Orthorhombic Cd2ZnSeTe2 from first principles

This crystal was derived from Cd2ZnSTe2 (Imm2; itself made from CdTe by substitution) by replacing S by Se.

Method
The geometry is from LDA (our DFT code, 420 eV cutoff) under symmetry constraints. Single-point runs followed with the hybrid HSE06@PBE (GPAW) and r2SCAN (our DFT code). Values from the machine-learned potential PET-OMat-S follow a separate relaxation.

Computing times, on virtual CPUs of a shared Intel Xeon (Granite Rapids) server
Method | k-points | One run
LDA (our DFT code) | 6×6×6 | 1.8 min on 1 CPU
r2SCAN (our DFT code) | 6×6×6 | 3 min on 1 CPU
HSE06@PBE (GPAW) | 4×4×4 | not given
PET-OMat-S | n/a | under 1 s on 1 CPU
One run is the wall time to compute the 6-atom cell from scratch, at fixed geometry with those k-points, plus any analysis of its bands, orbitals and charges, which differs between methods.

Spin-orbit coupling is left out of the properties listed below, though the crystal holds Te.

Structure
data_Cd2ZnSeTe2
_symmetry_space_group_name_H-M 'Imm2'
_symmetry_Int_Tables_number 44
_cell_length_a 4.317
_cell_length_b 4.349
_cell_length_c 18.434
_cell_angle_alpha 90
_cell_angle_beta 90
_cell_angle_gamma 90
loop_
_atom_site_label
_atom_site_fract_x
_atom_site_fract_y
_atom_site_fract_z
Se1 0.5 0 0.0745
Zn1 0 0 0.0075
Cd1 0 0 0.3374
Cd2 0 0 0.654
Te1 0 0.5 0.2464
Te2 0.5 0 0.4301

Zn has 2 Se at 2.49 and 2 Te at 2.60 Å.

Properties
Property | Method and value
Band gap (eV) | LDA gives 0.51, HSE06@PBE gives 1.49, r2SCAN gives 1.26
Formation energy (eV/atom) | LDA gives −0.417, PET-OMat-S gives −0.505
Volume per atom (Å³) | LDA gives 28.84, PET-OMat-S gives 31.78
Bulk modulus (GPa) | LDA gives 53, PET-OMat-S gives 40
Harmonic-mean electron mass (m_e) | LDA gives 0.055, r2SCAN gives 0.108
Harmonic-mean hole mass (m_e) | LDA gives 0.13, r2SCAN gives 0.23

In LDA the gap is direct; the valence edge is mainly Te p; the conduction edge is mainly Cd s, Zn s and Te s.

Stability
At 0 K, LDA finds no imaginary vibration at the zone centre.